Relaxed structures: Li2VMoO4

Films of Li2VMoO4 with (010) faces were cut to different thicknesses. Each has the bulk's composition, and bare surfaces. Indices refer to the conventional cell of the ordered crystal (C2/m). On the hexagonal axes of the simpler crystal in which V and Mo aren't told apart, (010) is of the type {11-20}. The in-plane lattice was held at the bulk's, and all atoms relaxed.

The (010) surface of Li2VMoO4 (C2/m), 4.1 Å film, spin-polarized, relaxed in PBEsol (Quantum ESPRESSO):
24
Lattice="4.7634 -0.0006 0 -1.5655 10.3397 0 0 0 15.7584" pbc="T T F"
O 2.501 4.037 6.449
O 0.697 6.302 6.449
O 3.957 1.183 6.485
Li 0.626 2.482 6.538
Li 2.572 7.857 6.538
O -0.759 9.156 6.485
Mo 2.382 0 6.691
V -0.783 5.17 6.788
V 0 0 7.879
O 1.577 1.433 7.879
Li 3.133 2.624 7.879
O -0.009 3.78 7.879
Mo 1.599 5.17 7.879
O 3.207 6.559 7.879
Li 0.065 7.715 7.879
O 1.621 8.906 7.879
V -0.783 5.17 8.971
Mo 2.382 0 9.068
Li 0.626 2.482 9.22
Li 2.572 7.857 9.22
O 3.957 1.183 9.273
O 2.501 4.037 9.309
O 0.697 6.302 9.309
O -0.759 9.156 9.273

The (010) surface of Li2VMoO4 (C2/m), 5.5 Å film, relaxed in PBEsol (Quantum ESPRESSO):
32
Lattice="4.7634 -0.0006 0 -1.5655 10.3397 0 0 0 17.1375" pbc="T T F"
O 3.92 1.207 6.449
O -0.722 9.132 6.449
Li 0.583 2.508 6.528
O 2.537 4.105 6.541
O 0.661 6.234 6.541
Li 2.615 7.831 6.528
Mo 2.382 0 6.751
V -0.783 5.17 6.999
Li 3.159 2.609 7.749
Li 0.038 7.73 7.749
V 0 0 7.796
O 1.518 1.425 7.777
O 1.68 8.914 7.777
O 0.078 3.765 7.854
O 3.12 6.574 7.854
Mo 1.599 5.17 7.991
Mo 2.382 0 9.146
O 3.903 1.404 9.283
V -0.783 5.17 9.341
O -0.705 8.935 9.283
Li 0.821 2.561 9.389
O 2.463 3.744 9.36
O 0.735 6.595 9.36
Li 2.377 7.778 9.389
V 0 0 10.139
Mo 1.599 5.17 10.387
O 1.444 1.064 10.596
Li 3.398 2.661 10.609
Li -0.2 7.678 10.609
O 1.754 9.275 10.596
O 0.061 3.962 10.688
O 3.137 6.377 10.688

The (010) surface of Li2VMoO4 (C2/m), 6.9 Å film, spin-polarized, relaxed in PBEsol (Quantum ESPRESSO):
40
Lattice="4.7634 -0.0006 0 -1.5655 10.3397 0 0 0 18.5167" pbc="T T F"
O 2.479 3.968 6.393
O 0.719 6.371 6.393
O 3.977 1.23 6.465
O -0.779 9.109 6.465
Li 0.688 2.55 6.568
Li 2.51 7.789 6.568
Mo 2.382 0 6.71
V -0.783 5.17 6.769
V 0 0 7.684
Li 3.178 2.596 7.746
Mo 1.599 5.17 7.659
Li 0.02 7.743 7.746
O 1.573 1.393 7.861
O -0.021 3.824 7.86
O 3.219 6.515 7.86
O 1.625 8.946 7.861
Mo 2.382 0 9.258
O 4.057 1.137 9.258
Li 0.741 2.587 9.258
O 2.376 4.024 9.258
V -0.783 5.17 9.258
O 0.822 6.315 9.258
Li 2.457 7.752 9.258
O -0.859 9.202 9.258
O 1.573 1.393 10.655
O -0.021 3.824 10.657
O 3.219 6.515 10.657
O 1.625 8.946 10.655
V 0 0 10.833
Li 3.178 2.596 10.771
Li 0.02 7.743 10.771
Mo 1.599 5.17 10.858
V -0.783 5.17 11.748
Mo 2.382 0 11.806
Li 0.688 2.55 11.949
Li 2.51 7.789 11.949
O 3.977 1.23 12.051
O 2.479 3.968 12.123
O 0.719 6.371 12.123
O -0.779 9.109 12.051
